Relaxed structures: Hf5Ge3

In Hf5Ge3, one Ge atom in 12 was replaced by Co, Ni or In. All runs used one cell of 32 atoms, in which the atoms and the lattice relaxed.

Hf5Ge3 (P63/mcm), relaxed in HSE12:
{"group": "P6_3/mcm", "cell": {"a": 7.96, "c": 5.544}, "sites": [["Ge", "6g", 0, 0.3899, 0.75], ["Hf", "4d", "1/3", "2/3", 0], ["Hf", "6g", 0, 0.2534, 0.25]]}

Co substituting for Ge in Hf5Ge3 (P63/mcm), 1 in 12, relaxed in r2SCAN:
{"group": "Amm2", "cell": {"a": 11.106, "b": 13.7, "c": 7.944}, "sites": [["Co", "2a", 0, 0, 0.616], ["Ge", "2b", 0.5, 0, 0.6109], ["Ge", "4c", 0.2474, 0, 0.3905], ["Ge", "4d", 0, 0.1936, 0.1925], ["Ge", "4e", 0.5, 0.1951, 0.1941], ["Ge", "8f", 0.2502, 0.1951, 0.8062], ["Hf", "2a", 0, 0, 0.2545], ["Hf", "2b", 0.5, 0, 0.2497], ["Hf", "4c", 0.2434, 0, 0.7468], ["Hf", "4d", 0, 0.1199, 0.868], ["Hf", "4e", 0.5, 0.1253, 0.875], ["Hf", "8f", 0.1241, 0.1639, 0.5027], ["Hf", "8f", 0.2531, 0.1234, 0.1255], ["Hf", "8f", 0.375, 0.1662, 0.4993]]}

Co substituting for Ge in Hf5Ge3 (P63/mcm), 1 in 12, relaxed in PBEsol:
{"group": "Amm2", "cell": {"a": 11.013, "b": 13.617, "c": 7.892}, "sites": [["Co", "2a", 0, 0, 0.6125], ["Ge", "2b", 0.5, 0, 0.6098], ["Ge", "4c", 0.2479, 0, 0.3912], ["Ge", "4d", 0, 0.1944, 0.1931], ["Ge", "4e", 0.5, 0.1955, 0.1947], ["Ge", "8f", 0.2498, 0.1957, 0.8058], ["Hf", "2a", 0, 0, 0.2532], ["Hf", "2b", 0.5, 0, 0.2489], ["Hf", "4c", 0.2443, 0, 0.7479], ["Hf", "4d", 0, 0.1196, 0.8691], ["Hf", "4e", 0.5, 0.1251, 0.8753], ["Hf", "8f", 0.124, 0.1635, 0.5029], ["Hf", "8f", 0.2527, 0.1232, 0.1252], ["Hf", "8f", 0.3747, 0.1662, 0.4994]]}

Co substituting for Ge in Hf5Ge3 (P63/mcm), 1 in 12, relaxed in HSE06:
{"group": "Amm2", "cell": {"a": 11.141, "b": 13.713, "c": 7.956}, "sites": [["Co", "2a", 0, 0, 0.6253], ["Ge", "2b", 0.5, 0, 0.6102], ["Ge", "4c", 0.2491, 0, 0.3894], ["Ge", "4d", 0, 0.1943, 0.1925], ["Ge", "4e", 0.5, 0.1952, 0.1942], ["Ge", "8f", 0.25, 0.1955, 0.806], ["Hf", "2a", 0, 0, 0.2516], ["Hf", "2b", 0.5, 0, 0.25], ["Hf", "4c", 0.244, 0, 0.7474], ["Hf", "4d", 0, 0.1192, 0.8672], ["Hf", "4e", 0.5, 0.1251, 0.8752], ["Hf", "8f", 0.1242, 0.1627, 0.5021], ["Hf", "8f", 0.2535, 0.1234, 0.1251], ["Hf", "8f", 0.3751, 0.1664, 0.4996]]}

Ni substituting for Ge in Hf5Ge3 (P63/mcm), 1 in 12, relaxed in r2SCAN:
{"group": "Amm2", "cell": {"a": 11.106, "b": 13.711, "c": 7.941}, "sites": [["Ge", "2b", 0.5, 0, 0.6105], ["Ge", "4c", 0.2489, 0, 0.3901], ["Ge", "4d", 0, 0.194, 0.1927], ["Ge", "4e", 0.5, 0.1949, 0.1945], ["Ge", "8f", 0.2494, 0.195, 0.8059], ["Hf", "2a", 0, 0, 0.2535], ["Hf", "2b", 0.5, 0, 0.2503], ["Hf", "4c", 0.2466, 0, 0.7486], ["Hf", "4d", 0, 0.121, 0.8696], ["Hf", "4e", 0.5, 0.1257, 0.8746], ["Hf", "8f", 0.1244, 0.1636, 0.502], ["Hf", "8f", 0.2524, 0.1241, 0.1255], ["Hf", "8f", 0.3751, 0.1665, 0.4998], ["Ni", "2a", 0, 0, 0.613]]}

Ni substituting for Ge in Hf5Ge3 (P63/mcm), 1 in 12, relaxed in PBEsol:
{"group": "Amm2", "cell": {"a": 11.011, "b": 13.627, "c": 7.891}, "sites": [["Ge", "2a", 0, 0, 0.6096], ["Ge", "4c", 0.2507, 0, 0.3906], ["Ge", "4d", 0, 0.1953, 0.195], ["Ge", "4e", 0.5, 0.1947, 0.1933], ["Ge", "8f", 0.2509, 0.1955, 0.8055], ["Hf", "2a", 0, 0, 0.2496], ["Hf", "2b", 0.5, 0, 0.2518], ["Hf", "4c", 0.2533, 0, 0.7493], ["Hf", "4d", 0, 0.1254, 0.8751], ["Hf", "4e", 0.5, 0.1207, 0.8706], ["Hf", "8f", 0.1252, 0.1666, 0.4999], ["Hf", "8f", 0.2479, 0.1238, 0.125], ["Hf", "8f", 0.3758, 0.1633, 0.502], ["Ni", "2b", 0.5, 0, 0.6116]]}

Ni substituting for Ge in Hf5Ge3 (P63/mcm), 1 in 12, relaxed in HSE06:
{"group": "Amm2", "cell": {"a": 11.138, "b": 13.727, "c": 7.952}, "sites": [["Ge", "2a", 0, 0, 0.6099], ["Ge", "4c", 0.2499, 0, 0.3898], ["Ge", "4d", 0, 0.1949, 0.1947], ["Ge", "4e", 0.5, 0.1944, 0.1927], ["Ge", "8f", 0.2509, 0.1952, 0.8057], ["Hf", "2a", 0, 0, 0.2504], ["Hf", "2b", 0.5, 0, 0.2521], ["Hf", "4c", 0.2521, 0, 0.7493], ["Hf", "4d", 0, 0.1258, 0.8747], ["Hf", "4e", 0.5, 0.121, 0.8694], ["Hf", "8f", 0.1247, 0.1667, 0.4999], ["Hf", "8f", 0.2474, 0.1243, 0.1254], ["Hf", "8f", 0.3754, 0.1629, 0.5018], ["Ni", "2b", 0.5, 0, 0.6149]]}

In substituting for Ge in Hf5Ge3 (P63/mcm), 1 in 12, relaxed in r2SCAN:
{"group": "Amm2", "cell": {"a": 11.113, "b": 13.872, "c": 7.977}, "sites": [["Ge", "2a", 0, 0, 0.6102], ["Ge", "4c", 0.2533, 0, 0.3914], ["Ge", "4d", 0, 0.1945, 0.1941], ["Ge", "4e", 0.5, 0.1947, 0.1965], ["Ge", "8f", 0.2487, 0.1938, 0.8049], ["Hf", "2a", 0, 0, 0.2514], ["Hf", "2b", 0.5, 0, 0.24], ["Hf", "4c", 0.2437, 0, 0.7519], ["Hf", "4d", 0, 0.1272, 0.8731], ["Hf", "4e", 0.5, 0.1291, 0.8786], ["Hf", "8f", 0.1241, 0.1664, 0.4993], ["Hf", "8f", 0.248, 0.1265, 0.1275], ["Hf", "8f", 0.3731, 0.1707, 0.4984], ["In", "2b", 0.5, 0, 0.6069]]}

In substituting for Ge in Hf5Ge3 (P63/mcm), 1 in 12, relaxed in PBEsol:
{"group": "Amm2", "cell": {"a": 11.023, "b": 13.785, "c": 7.925}, "sites": [["Ge", "2a", 0, 0, 0.6091], ["Ge", "4c", 0.2531, 0, 0.3923], ["Ge", "4d", 0, 0.195, 0.1945], ["Ge", "4e", 0.5, 0.1952, 0.197], ["Ge", "8f", 0.2487, 0.1942, 0.8044], ["Hf", "2a", 0, 0, 0.2502], ["Hf", "2b", 0.5, 0, 0.2388], ["Hf", "4c", 0.2437, 0, 0.7529], ["Hf", "4d", 0, 0.1267, 0.8734], ["Hf", "4e", 0.5, 0.1288, 0.8791], ["Hf", "8f", 0.1242, 0.1664, 0.4993], ["Hf", "8f", 0.2482, 0.1261, 0.1271], ["Hf", "8f", 0.3732, 0.1707, 0.4985], ["In", "2b", 0.5, 0, 0.6063]]}

In substituting for Ge in Hf5Ge3 (P63/mcm), 1 in 12, relaxed in HSE12:
{"group": "Amm2", "cell": {"a": 11.131, "b": 13.873, "c": 7.985}, "sites": [["Ge", "2a", 0, 0, 0.6097], ["Ge", "4c", 0.253, 0, 0.3917], ["Ge", "4d", 0, 0.1949, 0.1945], ["Ge", "4e", 0.5, 0.195, 0.1967], ["Ge", "8f", 0.2487, 0.1941, 0.8045], ["Hf", "2a", 0, 0, 0.2519], ["Hf", "2b", 0.5, 0, 0.2416], ["Hf", "4c", 0.2438, 0, 0.7511], ["Hf", "4d", 0, 0.1273, 0.873], ["Hf", "4e", 0.5, 0.1292, 0.8785], ["Hf", "8f", 0.124, 0.1665, 0.4993], ["Hf", "8f", 0.2479, 0.1267, 0.1275], ["Hf", "8f", 0.373, 0.1707, 0.4983], ["In", "2b", 0.5, 0, 0.607]]}

In substituting for Ge in Hf5Ge3 (P63/mcm), 1 in 12, relaxed in HSE06:
{"group": "Amm2", "cell": {"a": 11.137, "b": 13.885, "c": 7.99}, "sites": [["Ge", "2a", 0, 0, 0.6098], ["Ge", "4c", 0.2531, 0, 0.3917], ["Ge", "4d", 0, 0.1948, 0.1944], ["Ge", "4e", 0.5, 0.1949, 0.1967], ["Ge", "8f", 0.2487, 0.1941, 0.8046], ["Hf", "2a", 0, 0, 0.2517], ["Hf", "2b", 0.5, 0, 0.2411], ["Hf", "4c", 0.2437, 0, 0.7513], ["Hf", "4d", 0, 0.1272, 0.873], ["Hf", "4e", 0.5, 0.1292, 0.8786], ["Hf", "8f", 0.124, 0.1664, 0.4993], ["Hf", "8f", 0.248, 0.1266, 0.1275], ["Hf", "8f", 0.3731, 0.1707, 0.4983], ["In", "2b", 0.5, 0, 0.607]]}
